Computed properties of In2Al8N8SbAs (P-4)

This crystal was built from GaAl4P4As (I-4; itself made from AlP by substitution) by replacing Ga by In, then replacing P by N, then replacing 50% of the As by Sb in an ordered pattern.

VASP relaxed the cell in HSE06, with PBE PAW potentials (N, Al, As, In_d, Sb_GW), a 520 eV cutoff, Gaussian smearing of 0.02 eV, 25% exact exchange screened at 0.2 1/Å, and energies, forces and stresses corrected to twice the k-points along each axis by r2SCAN's change. A copy was also relaxed with r2SCAN (VASP) and the machine-learned potential PET-MAD-S 1.6.

Computing times, on virtual CPUs of a shared Intel Xeon server
Method | k-points | One run
HSE06 (VASP) | 3×2×2 | 6.7 min on 12 CPUs
r2SCAN (VASP) | 5×3×3 | 4.8 min on 1 CPU
mBEEF (VASP) | 5×3×3 | 5 min on 1 CPU
TPSS (VASP) | 5×3×3 | 5.7 min on 1 CPU
DD-RSH-CAM (VASP) | 3×2×2 | 6.6 min on 8 CPUs
PET-MAD-S 1.6 | n/a | under 1 s on 1 CPU
One run is the wall time to compute the 20-atom cell from scratch, at fixed geometry with those k-points, plus any analysis of its bands, orbitals and charges, which differs between methods. One run of DD-RSH-CAM (VASP) leaves out the run for its permittivity. Semilocal runs correct the energies, forces and stresses of HSE06 (VASP) for a coarse k-mesh, and a single run's time leaves them out.

Spin-orbit coupling is left out of the properties listed below, though the crystal holds Sb. The HSE06 k-mesh is coarse, which can put its gap about 0.05 eV off.

data_In2Al8N8SbAs
_symmetry_space_group_name_H-M 'P-4'
_symmetry_Int_Tables_number 81
_cell_length_a 7.441
_cell_length_b 7.441
_cell_length_c 4.9
_cell_angle_alpha 90
_cell_angle_beta 90
_cell_angle_gamma 90
loop_
_atom_site_label
_atom_site_fract_x
_atom_site_fract_y
_atom_site_fract_z
Al1 0.2796 0.6177 0.2996
Al2 0.1236 0.2321 0.1894
N1 0.105 0.7009 0.0329
N2 0.2093 0.399 0.4671
In1 0.5 0 0.2579
Sb1 0 0 0.5
As1 0.5 0.5 0

Property | Method and value
Band gap (eV) | HSE06 gives 2.07, r2SCAN gives 1.56
Formation energy (eV/atom) | HSE06 gives −0.763, r2SCAN gives −0.867, PET-MAD-S 1.6 gives −0.813
Volume per atom (Å³) | HSE06 gives 13.57, r2SCAN gives 13.65, PET-MAD-S 1.6 gives 13.66
Bulk modulus (GPa) | PET-MAD-S 1.6 gives 150

In HSE06 the gap is indirect.

At 0 K, PET-MAD-S 1.6 finds no imaginary vibration in a supercell of 40 atoms. Its HSE06 energy of mixing from InAl4N4As and InAl4N4Sb in the I-4 structure is +6 meV/atom.